Relaxed structures: Cd3ZnS3Se

In Cd3ZnS3Se, one Zn atom in 4 was replaced by Cu, Ga or In. All runs used one cell of 32 atoms, in which the atoms and the lattice relaxed.

Cd3ZnS3Se (Cm), relaxed in r2SCAN:
{"group": "Cm", "cell": {"a": 15.278, "b": 4.093, "c": 7.131, "beta": 117.75}, "sites": [["Cd", "2a", 0.0002, 0.5, 0.1668], ["Cd", "2a", 0.243, 0.5, 0.0705], ["Cd", "2a", 0.2477, 0, 0.588], ["S", "2a", 0.0547, 0.5, 0.8727], ["S", "2a", 0.06, 0, 0.4103], ["S", "2a", 0.3126, 0, 0.9819], ["Se", "2a", 0.3228, 0.5, 0.4858], ["Zn", "2a", 0.0051, 0, 0.67]]}

Cu substituting for Zn in Cd3ZnS3Se (Cm), 1 in 4, spin-polarized, relaxed in r2SCAN:
32
Lattice="0 -8.1379 0 3.3322 -4.0689 -6.2697 11.9662 4.0689 6.3849" pbc="T T T"
S 4.998 -10.181 -4.014
S 4.998 -6.095 -4.014
Cd 5.308 -8.138 -2.578
Cd 5.306 -4.069 -2.544
Zn 8.707 -6.104 -2.072
Zn 8.707 -2.033 -2.072
S 7.588 -8.138 -1.437
S 7.595 -4.069 -1.43
Se 3.229 -8.138 -0.975
Se 3.182 -4.069 -1
Se 10.894 -6.106 -0.934
Se 10.894 -2.032 -0.934
Cd 3.563 -6.082 0.616
Cd 3.563 -2.056 0.616
Cd 11.221 -4.069 0.668
Cd 11.229 0 0.675
Cd 14.737 -6.129 1.14
Cd 7.106 -4.069 1.109
Cd 14.737 -2.009 1.14
Cd 7.106 0 1.103
S 5.761 -6.104 1.874
S 13.423 -4.069 1.92
S 5.761 -2.034 1.874
S 13.389 0 1.971
S 9.332 -4.069 2.31
S 9.328 0 2.309
Cd 9.666 -2.034 3.758
Cd 9.666 2.034 3.758
Zn 13.005 -4.069 4.247
Cu 12.99 0 4.256
S 11.936 -2.021 4.879
S 11.936 2.021 4.879

Cu substituting for Zn in Cd3ZnS3Se (Cm), 1 in 4, spin-polarized, relaxed in PBEsol:
32
Lattice="0 -8.0628 0 3.3016 -4.0314 -6.2113 11.8644 4.0314 6.3295" pbc="T T T"
S 4.953 -10.087 -3.979
S 4.953 -6.039 -3.979
Cd 5.257 -8.063 -2.555
Cd 5.259 -4.031 -2.518
Zn 8.626 -6.049 -2.049
Zn 8.626 -2.014 -2.049
S 7.516 -8.063 -1.42
S 7.525 -4.031 -1.411
Se 3.198 -8.063 -0.962
Se 3.137 -4.031 -1.007
Se 10.803 -6.051 -0.922
Se 10.803 -2.012 -0.922
Cd 3.537 -6.016 0.608
Cd 3.537 -2.047 0.608
Cd 11.131 -4.031 0.668
Cd 11.147 0 0.679
Cd 14.606 -6.076 1.129
Cd 7.048 -4.031 1.102
Cd 14.606 -1.987 1.129
Cd 7.045 0 1.095
S 5.714 -6.047 1.854
S 13.311 -4.031 1.908
S 5.714 -2.016 1.854
S 13.282 0 1.964
S 9.254 -4.031 2.294
S 9.249 0 2.289
Cd 9.593 -2.014 3.729
Cd 9.593 2.014 3.729
Zn 12.879 -4.031 4.218
Cu 12.857 0 4.216
S 11.838 -1.988 4.841
S 11.838 1.988 4.841

Ga substituting for Zn in Cd3ZnS3Se (Cm), 1 in 4, relaxed in r2SCAN:
32
Lattice="0 -8.2774 0 3.3702 -4.1387 -6.2891 11.9457 4.1387 6.3215" pbc="T T T"
Cd 2.804 -10.354 -5.224
Cd 2.804 -6.201 -5.224
S 5.046 -10.343 -4.04
S 5.046 -6.212 -4.04
Cd 5.361 -8.277 -2.61
Cd 5.366 -4.139 -2.633
Zn 8.732 -6.211 -2.131
Zn 8.732 -2.066 -2.131
S 7.642 -8.277 -1.482
S 7.64 -4.139 -1.497
Se 3.272 -8.277 -1.007
Se 10.91 -6.213 -0.961
Se 3.265 -4.139 -1.004
Se 10.91 -2.065 -0.961
Cd 3.561 -6.223 0.587
Cd 11.214 -4.139 0.603
Cd 3.561 -2.054 0.587
Cd 11.184 0 0.617
Cd 7.077 -4.139 1.035
Cd 7.098 0 1.059
S 5.776 -6.209 1.829
S 13.439 -4.139 1.842
S 5.776 -2.069 1.829
S 13.414 0 1.889
S 9.315 -4.139 2.245
S 9.326 0 2.302
Cd 9.592 -2.095 3.688
Cd 9.592 2.095 3.688
Zn 13.026 -4.139 4.172
Ga 12.933 0 4.246
S 11.889 -2.151 4.835
S 11.889 2.151 4.835

Ga substituting for Zn in Cd3ZnS3Se (Cm), 1 in 4, relaxed in PBEsol:
32
Lattice="0 -8.2049 0 3.3413 -4.1025 -6.2374 11.848 4.1025 6.2722" pbc="T T T"
Cd 2.781 -10.257 -5.178
Cd 2.781 -6.153 -5.178
S 5.003 -10.25 -4.006
S 5.003 -6.16 -4.006
Cd 5.325 -8.205 -2.586
Cd 5.325 -4.102 -2.616
Zn 8.649 -6.156 -2.113
Zn 8.649 -2.049 -2.113
S 7.578 -8.205 -1.463
S 7.572 -4.102 -1.478
Se 3.248 -8.205 -1
Se 10.82 -6.157 -0.953
Se 3.243 -4.102 -0.995
Se 10.82 -2.048 -0.953
Cd 3.535 -6.171 0.587
Cd 11.118 -4.102 0.601
Cd 3.535 -2.034 0.587
Cd 11.088 0 0.613
Cd 7.018 -4.102 1.029
Cd 7.035 0 1.05
S 5.73 -6.154 1.812
S 13.326 -4.102 1.826
S 5.73 -2.051 1.812
S 13.307 0 1.864
S 9.239 -4.102 2.233
S 9.247 0 2.283
Cd 9.514 -2.074 3.659
Cd 9.514 2.074 3.659
Zn 12.921 -4.102 4.14
Ga 12.829 0 4.21
S 11.793 -2.128 4.801
S 11.793 2.128 4.801

Ga substituting for Zn in Cd3ZnS3Se (Cm), 1 in 4, relaxed in HSE06:
32
Lattice="0 -8.3068 0 3.379 -4.1534 -6.3081 11.962 4.1534 6.3327" pbc="T T T"
Cd 2.812 -10.395 -5.245
Cd 2.812 -6.219 -5.245
S 5.064 -10.38 -4.054
S 5.064 -6.233 -4.054
Cd 5.356 -8.307 -2.627
Cd 5.365 -4.153 -2.647
Zn 8.751 -6.232 -2.14
Zn 8.751 -2.074 -2.14
S 7.641 -8.307 -1.486
S 7.642 -4.153 -1.503
Se 3.284 -8.307 -1
Se 10.936 -6.234 -0.958
Se 3.288 -4.153 -0.995
Se 10.936 -2.073 -0.958
Cd 3.568 -6.243 0.586
Cd 11.237 -4.153 0.604
Cd 3.568 -2.063 0.586
Cd 11.21 0 0.615
Cd 7.085 -4.153 1.032
Cd 7.117 0 1.063
S 5.794 -6.233 1.824
S 13.47 -4.153 1.83
S 5.794 -2.074 1.824
S 13.443 0 1.878
S 9.326 -4.153 2.241
S 9.346 0 2.302
Cd 9.596 -2.106 3.69
Cd 9.596 2.106 3.69
Zn 13.034 -4.153 4.176
Ga 12.946 0 4.251
S 11.887 -2.159 4.842
S 11.887 2.159 4.842

In substituting for Zn in Cd3ZnS3Se (Cm), 1 in 4, relaxed in r2SCAN:
32
Lattice="0 -8.3296 0 3.384 -4.1648 -6.3126 11.9898 4.1648 6.3426" pbc="T T T"
Cd 2.818 -10.422 -5.228
Cd 2.818 -6.237 -5.228
S 5.077 -10.402 -4.064
S 5.077 -6.258 -4.064
Cd 5.422 -4.165 -2.682
Cd 5.39 -8.33 -2.625
Zn 8.764 -6.248 -2.142
Zn 8.764 -2.081 -2.142
S 7.674 -8.33 -1.493
S 7.68 -4.165 -1.518
Se 3.292 -8.33 -1.015
Se 10.934 -6.241 -0.957
Se 10.934 -2.089 -0.957
Se 3.426 -4.165 -0.941
Cd 3.606 -6.289 0.608
Cd 11.262 -4.165 0.612
Cd 3.606 -2.04 0.608
Cd 11.21 0 0.588
Cd 7.071 -4.165 1.007
Cd 7.156 0 1.064
S 5.824 -6.261 1.844
S 13.5 -4.165 1.846
S 5.824 -2.069 1.844
S 13.469 0 1.799
S 9.321 -4.165 2.215
S 9.385 0 2.322
Cd 9.57 -2.134 3.679
Cd 9.57 2.134 3.679
Zn 13.092 -4.165 4.175
In 12.949 0 4.327
S 11.838 -2.299 4.881
S 11.838 2.299 4.881

In substituting for Zn in Cd3ZnS3Se (Cm), 1 in 4, relaxed in PBEsol:
32
Lattice="0 -8.2504 0 3.3556 -4.1252 -6.2651 11.8905 4.1252 6.2957" pbc="T T T"
Cd 2.8 -10.318 -5.189
Cd 2.8 -6.183 -5.189
S 5.034 -10.302 -4.031
S 5.034 -6.199 -4.031
Cd 5.375 -4.125 -2.66
Cd 5.352 -8.25 -2.602
Zn 8.681 -6.189 -2.124
Zn 8.681 -2.062 -2.124
S 7.609 -8.25 -1.474
S 7.608 -4.125 -1.5
Se 3.27 -8.25 -1.007
Se 10.843 -6.178 -0.953
Se 10.843 -2.072 -0.953
Se 3.395 -4.125 -0.93
Cd 3.577 -6.231 0.609
Cd 11.17 -4.125 0.612
Cd 3.577 -2.019 0.609
Cd 11.114 0 0.58
Cd 7.012 -4.125 1.003
Cd 7.094 0 1.058
S 5.776 -6.201 1.83
S 13.389 -4.125 1.83
S 5.776 -2.05 1.83
S 13.362 0 1.766
S 9.245 -4.125 2.2
S 9.308 0 2.302
Cd 9.492 -2.111 3.652
Cd 9.492 2.111 3.652
Zn 12.99 -4.125 4.143
In 12.844 0 4.277
S 11.739 -2.274 4.848
S 11.739 2.274 4.848

In substituting for Zn in Cd3ZnS3Se (Cm), 1 in 4, relaxed in HSE06:
32
Lattice="0 -8.3496 0 3.3931 -4.1748 -6.3334 12.0138 4.1748 6.359" pbc="T T T"
Cd 2.829 -10.446 -5.256
Cd 2.829 -6.253 -5.256
S 5.093 -10.43 -4.076
S 5.093 -6.27 -4.076
Cd 5.422 -4.175 -2.687
Cd 5.385 -8.35 -2.64
Zn 8.79 -6.263 -2.147
Zn 8.79 -2.087 -2.147
S 7.673 -8.35 -1.495
S 7.685 -4.175 -1.519
Se 3.303 -8.35 -1.008
Se 10.966 -6.258 -0.955
Se 10.966 -2.092 -0.955
Se 3.448 -4.175 -0.927
Cd 3.611 -6.304 0.611
Cd 11.285 -4.175 0.614
Cd 3.611 -2.046 0.611
Cd 11.247 0 0.593
Cd 7.087 -4.175 1.011
Cd 7.174 0 1.07
S 5.84 -6.277 1.841
S 13.531 -4.175 1.837
S 5.84 -2.073 1.841
S 13.509 0 1.798
S 9.339 -4.175 2.218
S 9.404 0 2.317
Cd 9.584 -2.137 3.686
Cd 9.584 2.137 3.686
Zn 13.102 -4.175 4.183
In 12.994 0 4.33
S 11.85 -2.284 4.885
S 11.85 2.284 4.885
